Crystal record: K4ZnPAs (R3m)

The starting structure is that of K4ZnP2 (R-3m), with half of the P replaced by As in one ordered arrangement.

How was it computed?
Our DFT code relaxed the cell in PBE, with our DFT code's soft PAW datasets, plane waves to 420 eV, Gaussian smearing of 0.02 eV. That geometry also served for the hybrid HSE06@PBE (GPAW) and r2SCAN (GPAW). A copy was also relaxed with the machine-learned potential PET-OMAD-S.

Computing times, on virtual CPUs of a shared Intel Xeon (Granite Rapids) server
Method | k-points | One run
PBE (our DFT code) | 5×5×5 | not given
r2SCAN (GPAW) | 5×5×5 | 30 min on 6 CPUs
HSE06@PBE (GPAW) | 3×3×3 | 5.1 min on 2 CPUs
PET-OMAD-S | n/a | under 1 s on 1 CPU
One run is the wall time to compute the 7-atom cell from scratch, at fixed geometry with those k-points, plus any analysis of its bands, orbitals and charges, which differs between methods.

The formation energy's elemental references include orthorhombic P.

Where are the atoms?
{"space_group": "R3m (No. 160, hexagonal axes)", "abc_angstrom": [5.732, 5.732, 26.72], "angles": [90, 90, 120], "sites": [["P", "3a", 0, 0, 0.915], ["K", "3a", 0, 0, 0.7929], ["K", "3a", 0, 0, 0.21], ["K", "3a", 0, 0, 0.6143], ["K", "3a", 0, 0, 0.3847], ["Zn", "3a", 0, 0, 0.9981], ["As", "3a", 0, 0, 0.085]]}

What is known of its stability?
At 0 K, PBE finds no imaginary vibration at the zone centre.

What does the calculation predict?
Property | Method and value
Band gap (eV) | PBE gives 0.82, HSE06@PBE gives 1.39, r2SCAN gives 1.16
Formation energy (eV/atom) | PBE gives −0.440, PET-OMAD-S gives −0.403
Volume per atom (Å³) | PBE gives 36.21, PET-OMAD-S gives 34.31
Bulk modulus (GPa) | PBE gives 16, PET-OMAD-S gives 17
Harmonic-mean electron mass (m_e) | PBE gives 0.254
Shear modulus (GPa) | PBE gives 8, PET-OMAD-S gives 7
Highest TO phonon at Γ (cm⁻¹) | PBE gives 377, PET-OMAD-S gives 397

In PBE the gap is indirect; the valence edge is mainly As p and P p.